Relaxed structures: TiWO5

Hydrostatic pressure was applied to TiWO5. The atoms and the lattice relaxed at each pressure.

TiWO5 (Pmn21), at 5 GPa, relaxed in r2SCAN:
{"group": "Pmn2_1", "cell": {"a": 3.75, "b": 3.838, "c": 12.404}, "sites": [["O", "2a", 0, 0.0118, 0.3259], ["O", "2a", 0, 0.4705, 0.8474], ["O", "2a", 0, 0.4942, 0.1483], ["O", "2a", 0, 0.985, 0.9921], ["O", "2a", 0, 0.9989, 0.6909], ["Ti", "2a", 0, 0.935, 0.1464], ["W", "2a", 0, 0.9252, 0.8491]]}

TiWO5 (Pmn21), at 5 GPa, relaxed in PBEsol:
{"group": "Pmn2_1", "cell": {"a": 3.754, "b": 3.815, "c": 12.391}, "sites": [["O", "2a", 0, 0.0105, 0.3262], ["O", "2a", 0, 0.471, 0.847], ["O", "2a", 0, 0.4941, 0.1486], ["O", "2a", 0, 0.9847, 0.9927], ["O", "2a", 0, 0.9977, 0.6903], ["Ti", "2a", 0, 0.9399, 0.1465], ["W", "2a", 0, 0.9328, 0.8487]]}

TiWO5 (Pmn21), at 10 GPa, relaxed in r2SCAN:
{"group": "Pmn2_1", "cell": {"a": 3.728, "b": 3.801, "c": 12.284}, "sites": [["O", "2a", 0, 0.0105, 0.3261], ["O", "2a", 0, 0.4669, 0.8471], ["O", "2a", 0, 0.4888, 0.1493], ["O", "2a", 0, 0.9847, 0.9927], ["O", "2a", 0, 0.9987, 0.6897], ["Ti", "2a", 0, 0.9348, 0.1464], ["W", "2a", 0, 0.9255, 0.8487]]}

TiWO5 (Pmn21), at 10 GPa, relaxed in PBEsol:
{"group": "Pmn2_1", "cell": {"a": 3.732, "b": 3.78, "c": 12.262}, "sites": [["O", "2a", 0, 0.0088, 0.3264], ["O", "2a", 0, 0.4683, 0.8466], ["O", "2a", 0, 0.4887, 0.1498], ["O", "2a", 0, 0.9845, 0.9933], ["O", "2a", 0, 0.9975, 0.6889], ["Ti", "2a", 0, 0.9396, 0.1467], ["W", "2a", 0, 0.9337, 0.8483]]}

TiWO5 (Pmn21), at 15 GPa, relaxed in r2SCAN:
{"group": "Pmn2_1", "cell": {"a": 3.707, "b": 3.772, "c": 12.168}, "sites": [["O", "2a", 0, 0.0089, 0.3263], ["O", "2a", 0, 0.4636, 0.8469], ["O", "2a", 0, 0.4839, 0.1504], ["O", "2a", 0, 0.9845, 0.9932], ["O", "2a", 0, 0.9989, 0.6885], ["Ti", "2a", 0, 0.9337, 0.1465], ["W", "2a", 0, 0.9245, 0.8483]]}

TiWO5 (Pmn21), at 15 GPa, relaxed in PBEsol:
{"group": "Pmn2_1", "cell": {"a": 3.712, "b": 3.754, "c": 12.135}, "sites": [["O", "2a", 0, 0.0072, 0.3267], ["O", "2a", 0, 0.4649, 0.8462], ["O", "2a", 0, 0.4835, 0.1512], ["O", "2a", 0, 0.9839, 0.9938], ["O", "2a", 0, 0.9977, 0.6875], ["Ti", "2a", 0, 0.9373, 0.1469], ["W", "2a", 0, 0.9319, 0.8478]]}
